Relaxed structures: InGaAl2O6

One point defect at a time was put into InGaAl2O6: O vacancy (site 2 of 6); O vacancy (site 3 of 6). The perfect cell has 30 atoms. Its lattice was held, and the atoms relaxed.

InGaAl2O6 (Cm), relaxed in PBE (VASP):
{"group": "Cm", "cell": {"a": 11.456, "b": 3.158, "c": 6.808, "beta": 109.83}, "sites": [["Al", "2a", 0.1478, 0.5, 0.3113], ["Al", "2a", 0.4048, 0.5, 0.1929], ["Ga", "2a", 0.358, 0, 0.5808], ["In", "2a", 0.151, 0, 0.8471], ["O", "2a", 0.0141, 0.5, 0.7566], ["O", "2a", 0.1353, 0, 0.1556], ["O", "2a", 0.1881, 0, 0.5439], ["O", "2a", 0.2913, 0.5, 0.9447], ["O", "2a", 0.3303, 0.5, 0.401], ["O", "2a", 0.4794, 0, 0.266]]}

A neutral O vacancy (site 2 of 6) in InGaAl2O6 (Cm), 30-atom cell, relaxed in PBE (VASP):
29
Lattice="-1.7419 0 6.5812 -5.706 -4.7369 0.4992 5.706 -4.7369 -0.4992" pbc="T T T"
O 2.307 -6.341 0.074
O 2.285 -3.158 0.1
O -3.399 -4.712 0.574
In 3.655 -4.741 0.638
In -2.051 -6.312 1.137
In -1.955 -3.158 1.053
O -0.616 -4.757 1.624
O -0.616 -1.559 1.624
O -0.678 -7.895 1.722
Ga 0.862 -7.895 2.657
O 2.648 -4.743 2.706
Ga 0.65 -4.765 2.915
Ga 0.65 -1.551 2.915
O -2.937 -3.158 3.134
O -3.058 -6.31 3.206
O 0.956 -6.406 3.878
O 0.932 -3.158 3.93
O -4.75 -4.647 4.377
Al -2.868 -7.895 4.528
Al -2.807 -4.764 4.49
Al -2.807 -1.552 4.49
O -0.934 -4.797 4.577
O -0.934 -1.519 4.577
O 3.084 -4.696 5.182
Al -0.606 -6.469 5.318
Al -0.601 -3.158 5.341
O -2.563 -3.158 5.645
O -2.622 -6.356 5.681
Al -6.312 -4.584 5.818

A neutral O vacancy (site 3 of 6) in InGaAl2O6 (Cm), 30-atom cell, relaxed in PBE (VASP):
29
Lattice="-1.7419 0 6.5812 -5.706 -4.7369 0.4992 5.706 -4.7369 -0.4992" pbc="T T T"
O 2.366 -6.288 0.113
O 2.366 -3.186 0.113
In 3.757 -4.737 0.693
O -3.575 -4.737 0.779
In -2.013 -6.303 1.133
In -2.013 -3.171 1.133
O -0.546 -7.867 1.57
O -0.605 -4.737 1.577
O -0.546 -1.607 1.57
Ga 0.884 -4.737 2.56
O 2.768 -4.737 2.684
O -2.883 -6.29 3.208
O -2.883 -3.184 3.208
Ga -4.887 -6.004 3.26
Ga -4.887 -3.47 3.26
O 0.934 -6.344 3.703
O 0.934 -3.129 3.703
Al -2.873 -7.77 4.52
Al -2.873 -1.704 4.52
Al -2.745 -4.737 4.618
O -1.017 -7.891 4.828
O -0.944 -4.737 4.829
O -1.017 -1.583 4.828
Al -0.19 -6.337 5.16
O 2.894 -4.737 5.198
Al -0.19 -3.137 5.16
O -3.134 -6.241 5.629
O -3.134 -3.233 5.629
Al -6.675 -4.737 6.256
